Nb2MoIr3Co6 (Pmmm)

This crystal was built from Ta2MoIr3Co6 (Pmmm; itself made from TaCo3 by substitution) by replacing Ta by Nb.

The geometry is from r2SCAN (our DFT code, 500 eV cutoff) under symmetry constraints. Values from PBEsol (our DFT code) and the machine-learned potential PET-OMat-S follow a separate relaxation.

Computing times, on virtual CPUs of a shared AMD EPYC server
Method | k-points | One run
r2SCAN (our DFT code) | 9×9×3 | 2 min on 2 CPUs
r2SCAN (GPAW) | 9×9×3 | not given
PBEsol (our DFT code) | 9×9×3 | 2.1 min on 1 CPU
r2SCAN+rVV10 (our DFT code) | 9×9×3 | 2.2 min on 2 CPUs
PET-OMat-S | n/a | under 1 s on 1 CPU
PBEsol+DMFT (w2dynamics) | 10×10×4 | not given
One run is the wall time to compute the 12-atom cell from scratch, at fixed geometry with those k-points, plus any analysis of its bands, orbitals and charges, which differs between methods. DMFT's k-points and times are for primitive cells, which can have fewer atoms, and one run covers its bands and all the iterations of its loop.

r2SCAN tends to overstate a metal's moments. The density of states is a broadened average over interpolated bands, and can be 20% or more from the value at the Fermi level itself. The spins were started parallel, and another order may lie lower.

The crystal is orthorhombic (Pmmm). Its primitive cell in extended XYZ format, in Å:
12
Lattice="3.727 0 0 0 3.7218 0 0 0 11.118" pbc="T T T"
Co 0 1.861 0
Co 1.864 1.861 9.347
Co 1.864 0 0
Co 1.864 1.861 1.771
Co 1.864 0 3.711
Co 1.864 0 7.407
Mo 0 0 5.559
Nb 0 0 9.38
Nb 0 0 1.738
Ir 0 1.861 3.636
Ir 0 1.861 7.482
Ir 1.864 1.861 5.559

Property | r2SCAN | PBEsol | PET-OMat-S
Formation energy (eV/atom) | −0.140 | −0.246 | −0.211
Spin moment per atom (μB) | 0.28 | 0.02 | n/a
Volume per atom (Å³) | 12.85 | 12.56 | 13.07
Bulk modulus (GPa) | n/a | n/a | 237
Density of states within 0.4 eV of E_F (states/eV per atom) | 0.62 | 0.85 | n/a

It has no band gap in r2SCAN, and the states at the Fermi level are mainly Co d. The hybrid HSE06 in our DFT code has no result, as its electronic state failed the program's own checks. The hybrid HISS in our DFT code has no result, as its electronic state failed the program's own checks. Dynamical mean-field theory (PBEsol+DMFT in w2dynamics; U = 7.3 eV and J = 0.88 eV on Co d; U = 3.2 eV and J = 0.53 eV on Mo d; U = 3 eV and J = 0.48 eV on Nb d) describes the paramagnet at 600 K. Such results depend on U and J. The paramagnet is a Fermi liquid. It has a mass enhancement of 1.5 and no large unscreened d moment.

At 0 K, PET-OMat-S finds no imaginary vibration in a supercell of 48 atoms.